Relaxed structures: FePd

Films of FePd with (110) faces were cut to different thicknesses. Each has the bulk's composition, and bare surfaces. Indices refer to the conventional cell of the ordered crystal (P4/mmm). On the cubic axes of the simpler crystal in which Fe and Pd aren't told apart, (110) is of the type {100}. The in-plane lattice was held at the bulk's, and all atoms relaxed.

The (110) surface of FePd (P4/mmm), 3.8 Å film, spin-polarized, relaxed in PBEsol (VASP):
4
Lattice="3.7102 0 0 0 3.7664 0 0 0 14.8878" pbc="T T F"
Pd 1.855 0 6.488
Fe 0 1.883 6.655
Fe 0 0 8.233
Pd 1.855 1.883 8.4

The (110) surface of FePd (P4/mmm), 5.7 Å film, spin-polarized, relaxed in PBEsol (VASP):
6
Lattice="3.7102 0 0 0 3.7664 0 0 0 16.7756" pbc="T T F"
Pd 1.855 0 6.487
Fe 0 1.883 6.626
Fe 0 0 8.388
Pd 1.855 1.883 8.388
Fe 0 1.883 10.149
Pd 1.855 0 10.289

The (110) surface of FePd (P4/mmm), 7.6 Å film, spin-polarized, relaxed in PBEsol (VASP):
8
Lattice="3.7102 0 0 0 3.7664 0 0 0 18.6634" pbc="T T F"
Pd 1.855 0 6.49
Fe 0 1.883 6.66
Fe 0 0 8.359
Pd 1.855 1.883 8.39
Pd 1.855 0 10.274
Fe 0 1.883 10.304
Fe 0 0 12.004
Pd 1.855 1.883 12.173

The (110) surface of FePd (P4/mmm), 9.4 Å film, spin-polarized, relaxed in PBEsol (VASP):
10
Lattice="3.7102 0 0 0 3.7664 0 0 0 20.5513" pbc="T T F"
Pd 1.855 0 6.487
Fe 0 1.883 6.658
Fe 0 0 8.352
Pd 1.855 1.883 8.391
Pd 1.855 0 10.276
Fe 0 1.883 10.276
Fe 0 0 12.199
Pd 1.855 1.883 12.16
Fe 0 1.883 13.893
Pd 1.855 0 14.064
